Relaxed structures: RbAuS

Films of RbAuS with (100) faces were cut to different thicknesses. Each has the bulk's composition, and bare surfaces. The in-plane lattice was held at the bulk's, and all atoms relaxed.

RbAuS (Cmcm), relaxed in PBEsol (VASP):
{"group": "Cmcm", "cell": {"a": 6.581, "b": 8.128, "c": 6.593}, "sites": [["Au", "4a", 0, 0, 0], ["Rb", "4c", 0, 0.3728, 0.75], ["S", "4c", 0, 0.1979, 0.25]]}

RbAuS (Cmcm), relaxed in PBEsol+D3(BJ) (SIESTA):
{"group": "Cmcm", "cell": {"a": 6.343, "b": 8.037, "c": 6.289}, "sites": [["Au", "4a", 0, 0, 0], ["Rb", "4c", 0, 0.3766, 0.75], ["S", "4c", 0, 0.2141, 0.25]]}

The (100) surface of RbAuS (Cmcm), 6.6 Å film, relaxed in PBEsol (VASP):
12
Lattice="6.5924 0 0 0 8.1282 0 0 0 16.2907" pbc="T T F"
S 1.648 2.446 6.396
Au 0 4.064 6.411
Au 3.296 4.064 6.411
S 4.944 5.682 6.396
Rb 4.944 1.084 6.685
Rb 1.648 7.044 6.685
Rb 1.648 2.98 9.606
Rb 4.944 5.148 9.606
Au 0 0 9.88
Au 3.296 0 9.88
S 4.944 1.618 9.895
S 1.648 6.51 9.895

The (100) surface of RbAuS (Cmcm), 6.6 Å film, relaxed in PBEsol+D3(BJ) (SIESTA):
12
Lattice="6.2902 0 0 0 8.0364 0 0 0 16.2907" pbc="T T F"
S 1.573 2.293 6.465
Au 0 4.018 6.459
Au 3.145 4.018 6.459
S 4.718 5.743 6.465
Rb 4.718 1.03 6.659
Rb 1.573 7.006 6.659
Rb 1.573 2.988 9.631
Rb 4.718 5.048 9.631
Au 0 0 9.832
Au 3.145 0 9.832
S 4.718 1.725 9.826
S 1.573 6.312 9.826

The (100) surface of RbAuS (Cmcm), 9.9 Å film, relaxed in PBEsol (VASP):
18
Lattice="6.5924 0 0 0 8.1282 0 0 0 19.5815" pbc="T T F"
S 1.648 2.444 6.491
Au 0 4.064 6.489
Au 3.296 4.064 6.489
S 4.944 5.684 6.491
Rb 4.944 1.103 6.58
Rb 1.648 7.025 6.58
Au 0 0 9.791
Au 3.296 0 9.791
S 4.944 1.606 9.791
Rb 1.648 3.05 9.791
Rb 4.944 5.078 9.791
S 1.648 6.522 9.791
Rb 4.944 1.103 13.001
Rb 1.648 7.025 13.001
S 1.648 2.444 13.09
Au 0 4.064 13.092
Au 3.296 4.064 13.092
S 4.944 5.684 13.09

The (100) surface of RbAuS (Cmcm), 9.9 Å film, relaxed in PBEsol+D3(BJ) (SIESTA):
18
Lattice="6.2902 0 0 0 8.0364 0 0 0 19.5815" pbc="T T F"
Rb 4.718 1.04 6.628
S 1.573 2.29 6.592
Au 0 4.018 6.588
Au 3.145 4.018 6.588
S 4.718 5.746 6.592
Rb 1.573 6.996 6.628
Au 0 0 9.791
Au 3.145 0 9.791
S 4.718 1.714 9.791
Rb 1.573 3.035 9.791
Rb 4.718 5.002 9.791
S 1.573 6.322 9.791
Rb 4.718 1.04 12.954
S 1.573 2.29 12.99
Au 0 4.018 12.994
Au 3.145 4.018 12.994
S 4.718 5.746 12.99
Rb 1.573 6.996 12.954

The (100) surface of RbAuS (Cmcm), 13.2 Å film, relaxed in PBEsol (VASP):
24
Lattice="6.5924 0 0 0 8.1282 0 0 0 22.8722" pbc="T T F"
S 1.648 2.444 6.438
Au 0 4.064 6.443
Au 3.296 4.064 6.443
S 4.944 5.684 6.438
Rb 4.944 1.098 6.635
Rb 1.648 7.03 6.635
Rb 1.648 3.039 9.709
Rb 4.944 5.089 9.709
Au 0 0 9.848
Au 3.296 0 9.848
S 4.944 1.608 9.861
S 1.648 6.521 9.861
S 1.648 2.456 13.011
Au 0 4.064 13.024
Au 3.296 4.064 13.024
S 4.944 5.672 13.011
Rb 4.944 1.025 13.163
Rb 1.648 7.103 13.163
Rb 1.648 2.966 16.237
Rb 4.944 5.162 16.237
Au 0 0 16.429
Au 3.296 0 16.429
S 4.944 1.62 16.434
S 1.648 6.508 16.434

The (100) surface of RbAuS (Cmcm), 13.2 Å film, relaxed in PBEsol+D3(BJ) (SIESTA):
24
Lattice="6.2902 0 0 0 8.0364 0 0 0 22.8722" pbc="T T F"
S 1.573 2.291 6.591
Au 0 4.018 6.591
Au 3.145 4.018 6.591
S 4.718 5.745 6.591
Rb 4.718 1.034 6.74
Rb 1.573 7.002 6.74
Rb 1.573 3.029 9.77
Rb 4.718 5.007 9.77
Au 0 0 9.908
Au 3.145 0 9.908
S 4.718 1.717 9.908
S 1.573 6.32 9.908
S 1.573 2.302 12.964
Au 0 4.018 12.964
Au 3.145 4.018 12.964
S 4.718 5.735 12.964
Rb 4.718 0.989 13.102
Rb 1.573 7.047 13.102
Rb 1.573 2.984 16.132
Rb 4.718 5.052 16.132
Au 0 0 16.281
Au 3.145 0 16.281
S 4.718 1.727 16.281
S 1.573 6.309 16.281

The (100) surface of RbAuS (Cmcm), 16.5 Å film, relaxed in PBEsol (VASP):
30
Lattice="6.5924 0 0 0 8.1282 0 0 0 26.1629" pbc="T T F"
S 1.648 2.445 6.471
Au 0 4.064 6.472
Au 3.296 4.064 6.472
S 4.944 5.683 6.471
Rb 4.944 1.102 6.596
Rb 1.648 7.026 6.596
Au 0 0 9.803
Au 3.296 0 9.803
S 4.944 1.607 9.811
Rb 1.648 3.039 9.756
Rb 4.944 5.09 9.756
S 1.648 6.521 9.811
Rb 4.944 1.038 13.081
S 1.648 2.456 13.081
Au 0 4.064 13.081
Au 3.296 4.064 13.081
S 4.944 5.672 13.081
Rb 1.648 7.091 13.081
Au 0 0 16.36
Au 3.296 0 16.36
S 4.944 1.607 16.352
Rb 1.648 3.039 16.407
Rb 4.944 5.09 16.407
S 1.648 6.521 16.352
Rb 4.944 1.102 19.567
Rb 1.648 7.026 19.567
S 1.648 2.445 19.692
Au 0 4.064 19.691
Au 3.296 4.064 19.691
S 4.944 5.683 19.692

The (100) surface of RbAuS (Cmcm), 16.5 Å film, relaxed in PBEsol+D3(BJ) (SIESTA):
30
Lattice="6.2902 0 0 0 8.0364 0 0 0 26.1629" pbc="T T F"
S 1.573 2.29 6.694
Au 0 4.018 6.691
Au 3.145 4.018 6.691
S 4.718 5.746 6.694
Rb 4.718 1.04 6.756
Rb 1.573 6.996 6.756
Au 0 0 9.918
Au 3.145 0 9.918
S 4.718 1.717 9.912
Rb 1.573 3.029 9.885
Rb 4.718 5.007 9.885
S 1.573 6.319 9.912
Rb 4.718 0.995 13.081
S 1.573 2.299 13.081
Au 0 4.018 13.081
Au 3.145 4.018 13.081
S 4.718 5.737 13.081
Rb 1.573 7.041 13.081
Au 0 0 16.245
Au 3.145 0 16.245
S 4.718 1.717 16.251
Rb 1.573 3.029 16.278
Rb 4.718 5.007 16.278
S 1.573 6.319 16.251
Rb 4.718 1.04 19.407
Rb 1.573 6.996 19.407
S 1.573 2.29 19.469
Au 0 4.018 19.472
Au 3.145 4.018 19.472
S 4.718 5.746 19.469
